Relaxed structures: WTi5C6

In WTi5C6, one C atom in 18 (next to 4 Ti and 2 W) was replaced by B or Cl. All runs used one cell of 36 atoms, in which the atoms and the lattice relaxed.

WTi5C6 (P-1), relaxed in LDA:
{"group": "P-1", "cell": {"a": 3.017, "b": 6.043, "c": 6.735, "alpha": 102.98, "beta": 102.94, "gamma": 90.04}, "sites": [["C", "2i", 0.1661, 0.5831, 0.3322], ["C", "2i", 0.1666, 0.0834, 0.3333], ["C", "2i", 0.4999, 0.7501, 0.9998], ["Ti", "1a", 0, 0, 0], ["Ti", "2i", 0.332, 0.6674, 0.6639], ["Ti", "2i", 0.3327, 0.1649, 0.6655], ["W", "1c", 0, 0.5, 0]]}

B substituting for C (next to 4 Ti and 2 W) in WTi5C6 (P-1), 1 in 18, relaxed in LDA:
36
Lattice="-1.3893 3.0246 5.8917 -6.5766 4.5352 0.0063 -6.5759 -4.5342 0.0041" pbc="T T T"
Ti -6.581 -4.499 0.032
Ti -6.581 1.479 0.028
C -4.498 -1.512 0.493
C -11.074 0.004 0.501
C -4.499 1.51 0.496
Ti -9.009 0.003 0.981
Ti -2.433 1.51 0.978
Ti -9.004 3.024 0.971
C -6.923 -3.017 1.481
C -6.922 0 1.478
C -6.922 3.02 1.476
Ti -4.824 -0.004 1.962
Ti -11.399 1.515 1.973
Ti -4.827 3.027 1.956
C -9.343 -1.509 2.46
C -2.766 -0.001 2.454
C -9.34 1.514 2.461
W -7.269 -1.505 2.941
W -7.27 4.527 2.941
W -7.273 1.518 2.952
C -5.206 1.513 3.437
C -11.774 3.024 3.443
C -5.198 4.536 3.438
Ti -9.711 -0.005 3.936
Ti -3.175 1.514 3.923
Ti -9.712 3.029 3.935
C -7.619 0.004 4.423
C -7.62 3.023 4.425
B -7.621 6.048 4.431
Ti -5.538 -0.004 4.924
Ti -12.074 1.513 4.933
Ti -5.538 3.03 4.924
C -10.038 1.513 5.404
C -3.47 3.026 5.401
C -10.045 4.536 5.408
Ti -7.962 1.511 5.89

Cl substituting for C (next to 4 Ti and 2 W) in WTi5C6 (P-1), 1 in 18, relaxed in LDA:
36
Lattice="-1.4044 3.0482 5.9553 -6.6139 4.5783 0.0103 -6.6155 -4.5805 0.0173" pbc="T T T"
Ti -6.64 -4.418 0.135
Ti -6.645 1.399 0.161
C -4.519 -1.521 0.511
C -11.141 -0.008 0.509
C -4.517 1.531 0.496
Ti -9.071 0.021 1.012
Ti -2.436 1.524 1.037
Ti -9.088 3.03 0.968
C -6.951 3.013 1.441
C -6.957 -0.005 1.481
C -6.973 -3.027 1.563
Ti -4.841 -0.015 1.979
Ti -11.478 1.537 2.035
Ti -4.833 3.047 1.96
C -9.391 -1.528 2.521
C -2.765 -0.004 2.5
C -9.416 1.519 2.495
W -7.28 -1.353 2.84
W -7.276 4.369 2.829
W -7.337 1.526 3.008
C -5.275 1.52 3.476
C -11.861 3.045 3.501
C -5.257 4.58 3.486
Ti -9.754 -0.021 3.986
Ti -3.369 1.527 3.966
Ti -9.754 3.065 3.978
C -7.673 -0.005 4.482
C -7.666 3.056 4.462
Cl -7.685 6.092 4.508
Ti -5.596 -0.026 4.985
Ti -5.596 3.071 4.987
Ti -11.994 1.518 5.063
C -10.073 1.523 5.483
C -3.491 3.04 5.453
C -10.111 4.585 5.47
Ti -7.998 1.519 5.951
